Relaxed structures: PdPt3Sn8

In PdPt3Sn8, every Sn atom was replaced by Al, Si, Ga or Ge. Each began in the structure of PdPt3Sn8, and the atoms and the lattice relaxed within its symmetry.

PdPt3Sn8 (Pm-3m), relaxed in TM (VASP):
{"group": "Pm-3m", "cell": {"a": 6.441}, "sites": [["Pd", "1a", 0, 0, 0], ["Pt", "3c", 0, 0.5, 0.5], ["Sn", "8g", 0.25, 0.25, 0.25]]}

PdPt3Al8 (Pm-3m), relaxed in PBEsol (VASP):
{"group": "Pm-3m", "cell": {"a": 5.892}, "sites": [["Al", "8g", 0.2503, 0.2503, 0.2503], ["Pd", "1a", 0, 0, 0], ["Pt", "3c", 0, 0.5, 0.5]]}

PdPt3Si8 (Pm-3m), relaxed in PBEsol (VASP):
{"group": "Pm-3m", "cell": {"a": 5.753}, "sites": [["Pd", "1a", 0, 0, 0], ["Pt", "3c", 0, 0.5, 0.5], ["Si", "8g", 0.2492, 0.2492, 0.2492]]}

PdPt3Ga8 (Pm-3m), relaxed in PBEsol (VASP):
{"group": "Pm-3m", "cell": {"a": 5.915}, "sites": [["Ga", "8g", 0.2495, 0.2495, 0.2495], ["Pd", "1a", 0, 0, 0], ["Pt", "3c", 0, 0.5, 0.5]]}

PdPt3Ge8 (Pm-3m), relaxed in PBEsol (VASP):
{"group": "Pm-3m", "cell": {"a": 6.001}, "sites": [["Ge", "8g", 0.2496, 0.2496, 0.2496], ["Pd", "1a", 0, 0, 0], ["Pt", "3c", 0, 0.5, 0.5]]}

PdPt3Ge8 (Pm-3m), relaxed in TM (VASP):
{"group": "Pm-3m", "cell": {"a": 5.975}, "sites": [["Ge", "8g", 0.2487, 0.2487, 0.2487], ["Pd", "1a", 0, 0, 0], ["Pt", "3c", 0, 0.5, 0.5]]}

PdPt3Ge8 (Pm-3m), held on the lattice of PdPt3Sn8, relaxed in r2SCAN (VASP):
{"group": "Pm-3m", "cell": {"a": 6.494}, "sites": [["Ge", "8g", 0.2548, 0.2548, 0.2548], ["Pd", "1a", 0, 0, 0], ["Pt", "3c", 0, 0.5, 0.5]]}

PdPt3Ge8 (Pm-3m), held on the lattice of PdPt3Sn8, relaxed in PBEsol (VASP):
{"group": "Pm-3m", "cell": {"a": 6.459}, "sites": [["Ge", "8g", 0.2535, 0.2535, 0.2535], ["Pd", "1a", 0, 0, 0], ["Pt", "3c", 0, 0.5, 0.5]]}
